Crystal record: SrLa3Ni2O8 (Amm2)

The starting structure is Materials Project mp-1218254.

Method
VASP relaxed the atoms and the lattice in PBE+U, with PBE PAW potentials (O, Ni_pv, Sr_sv, La), a 520 eV cutoff, Gaussian smearing of 0.05 eV, U = 6.2 eV on Ni d and 4×5×5 k-points along the computed cell's own vectors. r2SCAN was run once at that geometry, with no U, from the same starting spins. The spins are collinear and spin–orbit coupling is left out, so no moment has an orbital part. An atom's moment is the part within a sphere round it, so the atoms' moments needn't add up to the cell's. In a test, such moments on V to Ni lay typically 0.2 to 0.4 μB from measured ordered moments. In a test, a search of spin orders like the one below ended with antiparallel spins for three in four known antiferromagnets, and with parallel ones for seven in eight ferromagnets.

Computing times, on virtual CPUs of a shared server
Method | k-points | Work | Runs | Total CPU time
PBE+U (VASP) | 4×5×5 | 1 cell of 14 atoms, relaxed | 12 | 8.2 h
r2SCAN (VASP) | 4×5×5 | 1 cell of 14 atoms, fixed geometry | 1 | 50 min
A total includes any relaxation, mostly from another method's geometry, and further runs for band edges, spin states, other properties or references, whose cells and meshes can differ.

The PBE+U formation energy is against the pure elements, each relaxed by the same method but with no U on Ni. It includes the fitted corrections of Wang et al. (2021) that the Materials Project uses: −0.687 eV for each O and −2.541 eV for each Ni. In a test on known compounds, such values lay typically 0.05 eV per atom from measured enthalpies, and over 0.18 in one case of ten. It doesn't show whether the crystal is stable against other compounds.

Results
Property | Method and value
Net spin moment of the 14-atom cell | PBE+U gives 3.00 μB, r2SCAN gives 3.00 μB
Formation energy | PBE+U gives −2.894 eV/atom
Volume | PBE+U gives 13.46 Å³ per atom

In PBE+U the state given has parallel spins, and a gap at the computed k-points. Its spins started with sizes of 3 μB on Ni. The crystal was first relaxed from a start with parallel spins, and two other patterns of signs were then tried at that geometry. The first state is the one given. The nearest other had antiparallel spins that cancel, and lay within 1 meV per atom of Ni of it, above or below. So small a difference leaves the true order open. The relaxation kept the symmetry of the atoms and their starting spins. Any distortions of under 0.02 Å were then averaged out.

Structure
The crystal is orthorhombic, Amm2 (No. 38), with a = 5.452 Å, b = 5.437 Å, c = 12.716 Å. These and the sites are of the conventional cell, and the computed one has 14 atoms.

Element | Site | Position | Spin moment in PBE+U (μB) | Spin moment in r2SCAN (μB)
O | 2b | 1/2, 0, 0.6800 | 0.04 | 0.07
O | 2a | 0, 0, 0.1647 | −0.01 | 0.05
O | 2a | 0, 0, 0.8251 | 0.01 | 0.05
O | 2b | 1/2, 0, 0.3243 | 0.06 | 0.10
O | 8f | 0.2579, 0.2516, 0.0034 | −0.05 | 0.01
Ni | 2b | 1/2, 0, 0.4954 | 1.42 | 1.18
Ni | 2a | 0, 0, 0.9975 | 1.66 | 1.46
Sr | 2a | 0, 0, 0.3581 | 0.00 | 0.00
La | 2b | 1/2, 0, 0.8624 | 0.01 | 0.00
La | 2b | 1/2, 0, 0.1408 | 0.01 | 0.01
La | 2a | 0, 0, 0.6379 | 0.00 | 0.00